Relaxed structures: Cd2SSe

In Cd2SSe, every Cd atom was replaced by Zn or Hg. Each began in the structure of Cd2SSe, and the atoms and the lattice relaxed within its symmetry.

Cd2SSe (R3m), relaxed in AM05 (VASP):
{"group": "R3m", "cell": {"a": 4.227, "c": 20.745}, "sites": [["Cd", "3a", 0, 0, 0.5034], ["Cd", "3a", 0, 0, 0.9964], ["S", "3a", 0, 0, 0.8743], ["Se", "3a", 0, 0, 0.3759]]}

Cd2SSe (R3m), relaxed in optPBE-vdW (VASP):
{"group": "R3m", "cell": {"a": 4.302, "c": 21.115}, "sites": [["Cd", "3a", 0, 0, 0.5034], ["Cd", "3a", 0, 0, 0.9964], ["S", "3a", 0, 0, 0.8743], ["Se", "3a", 0, 0, 0.3759]]}

Cd2SSe (R3m), relaxed in LDA (CP2K):
{"group": "R3m", "cell": {"a": 4.184, "c": 20.522}, "sites": [["Cd", "3a", 0, 0, 0.5032], ["Cd", "3a", 0, 0, 0.9966], ["S", "3a", 0, 0, 0.8743], ["Se", "3a", 0, 0, 0.3759]]}

Zn2SSe (R3m), relaxed in AM05 (VASP):
{"group": "R3m", "cell": {"a": 3.897, "c": 19.112}, "sites": [["S", "3a", 0, 0, 0.8746], ["Se", "3a", 0, 0, 0.3756], ["Zn", "3a", 0, 0, 0.5037], ["Zn", "3a", 0, 0, 0.9961]]}

Zn2SSe (R3m), relaxed in optPBE-vdW (VASP):
{"group": "R3m", "cell": {"a": 3.97, "c": 19.472}, "sites": [["S", "3a", 0, 0, 0.1254], ["Se", "3a", 0, 0, 0.6244], ["Zn", "3a", 0, 0, 0.0038], ["Zn", "3a", 0, 0, 0.4964]]}

Zn2SSe (R3m), relaxed in LDA (CP2K):
{"group": "R3m", "cell": {"a": 3.852, "c": 18.891}, "sites": [["S", "3a", 0, 0, 0.8745], ["Se", "3a", 0, 0, 0.3757], ["Zn", "3a", 0, 0, 0.5038], ["Zn", "3a", 0, 0, 0.996]]}

Hg2SSe (R3m), relaxed in optPBE-vdW (VASP):
{"group": "R3m", "cell": {"a": 4.358, "c": 21.402}, "sites": [["Hg", "3a", 0, 0, 0.0038], ["Hg", "3a", 0, 0, 0.4967], ["S", "3a", 0, 0, 0.1255], ["Se", "3a", 0, 0, 0.624]]}

Hg2SSe (R3m), relaxed in LDA (CP2K):
{"group": "R3m", "cell": {"a": 4.209, "c": 20.666}, "sites": [["Hg", "3a", 0, 0, 0.5035], ["Hg", "3a", 0, 0, 0.9961], ["S", "3a", 0, 0, 0.8743], ["Se", "3a", 0, 0, 0.3761]]}

Hg2SSe (R3m), held on the lattice of Cd2SSe, relaxed in r2SCAN (our DFT code):
{"group": "R3m", "cell": {"a": 4.244, "c": 20.827}, "sites": [["Hg", "3a", 0, 0, 0.0039], ["Hg", "3a", 0, 0, 0.4964], ["S", "3a", 0, 0, 0.1258], ["Se", "3a", 0, 0, 0.6239]]}

Hg2SSe (R3m), held on the lattice of Cd2SSe, relaxed in optPBE-vdW (VASP):
{"group": "R3m", "cell": {"a": 4.302, "c": 21.116}, "sites": [["Hg", "3a", 0, 0, 0.0039], ["Hg", "3a", 0, 0, 0.4964], ["S", "3a", 0, 0, 0.1258], ["Se", "3a", 0, 0, 0.6239]]}

Hg2SSe (R3m), held on the lattice of Cd2SSe, relaxed in LDA (CP2K):
{"group": "R3m", "cell": {"a": 4.184, "c": 20.523}, "sites": [["Hg", "3a", 0, 0, 0.0039], ["Hg", "3a", 0, 0, 0.4964], ["S", "3a", 0, 0, 0.1259], ["Se", "3a", 0, 0, 0.6239]]}
